Relaxed structures: BaB6

Biaxial strain was applied to BaB6 in the (111) plane. Positive strain is tensile. The atoms and the rest of the lattice relaxed, so that the only stress is the imposed one.

BaB6 (Pm-3m), relaxed in revPBE+D3(BJ) (CP2K):
{"group": "Pm-3m", "cell": {"a": 4.234}, "sites": [["B", "6f", 0.2047, 0.5, 0.5], ["Ba", "1a", 0, 0, 0]]}

BaB6 (Pm-3m), -1.5% biaxial strain in the (111) plane, relaxed in PBEsol (Quantum ESPRESSO):
{"group": "R-3m", "cell": {"a": 5.916, "c": 7.42}, "sites": [["B", "18h", 0.0991, 0.1982, 0.4024], ["Ba", "3a", 0, 0, 0]]}

BaB6 (Pm-3m), -1.5% biaxial strain in the (111) plane, relaxed in AM05 (VASP):
{"group": "R-3m", "cell": {"a": 5.912, "c": 7.415}, "sites": [["B", "18h", 0.0992, 0.1983, 0.4024], ["Ba", "3a", 0, 0, 0]]}

BaB6 (Pm-3m), -1.5% biaxial strain in the (111) plane, relaxed in revPBE+D3(BJ) (CP2K):
{"group": "R-3m", "cell": {"a": 5.897, "c": 7.39}, "sites": [["B", "18h", 0.0991, 0.1982, 0.4023], ["Ba", "3a", 0, 0, 0]]}

BaB6 (Pm-3m), +1.5% biaxial strain in the (111) plane, relaxed in PBEsol (Quantum ESPRESSO):
{"group": "R-3m", "cell": {"a": 6.096, "c": 7.3}, "sites": [["B", "18h", 0.0979, 0.1957, 0.4008], ["Ba", "3a", 0, 0, 0]]}

BaB6 (Pm-3m), +1.5% biaxial strain in the (111) plane, relaxed in AM05 (VASP):
{"group": "R-3m", "cell": {"a": 6.092, "c": 7.295}, "sites": [["B", "18h", 0.0979, 0.1957, 0.4008], ["Ba", "3a", 0, 0, 0]]}

BaB6 (Pm-3m), +1.5% biaxial strain in the (111) plane, relaxed in revPBE+D3(BJ) (CP2K):
{"group": "R-3m", "cell": {"a": 6.077, "c": 7.283}, "sites": [["B", "18h", 0.0979, 0.1957, 0.4009], ["Ba", "3a", 0, 0, 0]]}

BaB6 (Pm-3m), +3% biaxial strain in the (111) plane, relaxed in PBEsol (Quantum ESPRESSO):
{"group": "R-3m", "cell": {"a": 6.186, "c": 7.251}, "sites": [["B", "18h", 0.0973, 0.1946, 0.4003], ["Ba", "3a", 0, 0, 0]]}

BaB6 (Pm-3m), +3% biaxial strain in the (111) plane, relaxed in AM05 (VASP):
{"group": "R-3m", "cell": {"a": 6.182, "c": 7.247}, "sites": [["B", "18h", 0.0973, 0.1946, 0.4002], ["Ba", "3a", 0, 0, 0]]}

BaB6 (Pm-3m), +3% biaxial strain in the (111) plane, relaxed in r2SCAN (VASP):
{"group": "R-3m", "cell": {"a": 6.217, "c": 7.299}, "sites": [["B", "18h", 0.0969, 0.1938, 0.4008], ["Ba", "3a", 0, 0, 0]]}

BaB6 (Pm-3m), +3% biaxial strain in the (111) plane, relaxed in revPBE+D3(BJ) (CP2K):
{"group": "R-3m", "cell": {"a": 6.167, "c": 7.24}, "sites": [["B", "18h", 0.0973, 0.1947, 0.4004], ["Ba", "3a", 0, 0, 0]]}

BaB6 (Pm-3m), +3% biaxial strain in the (111) plane, other dimensions held, relaxed in PBEsol (Quantum ESPRESSO):
{"group": "R-3m", "cell": {"a": 6.186, "c": 7.356}, "sites": [["B", "18h", 0.0974, 0.1948, 0.4009], ["Ba", "3a", 0, 0, 0]]}

BaB6 (Pm-3m), +3% biaxial strain in the (111) plane, other dimensions held, relaxed in AM05 (VASP):
{"group": "R-3m", "cell": {"a": 6.182, "c": 7.351}, "sites": [["B", "18h", 0.0974, 0.1948, 0.4009], ["Ba", "3a", 0, 0, 0]]}

BaB6 (Pm-3m), +3% biaxial strain in the (111) plane, other dimensions held, relaxed in revPBE+D3(BJ) (CP2K):
{"group": "R-3m", "cell": {"a": 6.167, "c": 7.333}, "sites": [["B", "18h", 0.0974, 0.1949, 0.401], ["Ba", "3a", 0, 0, 0]]}
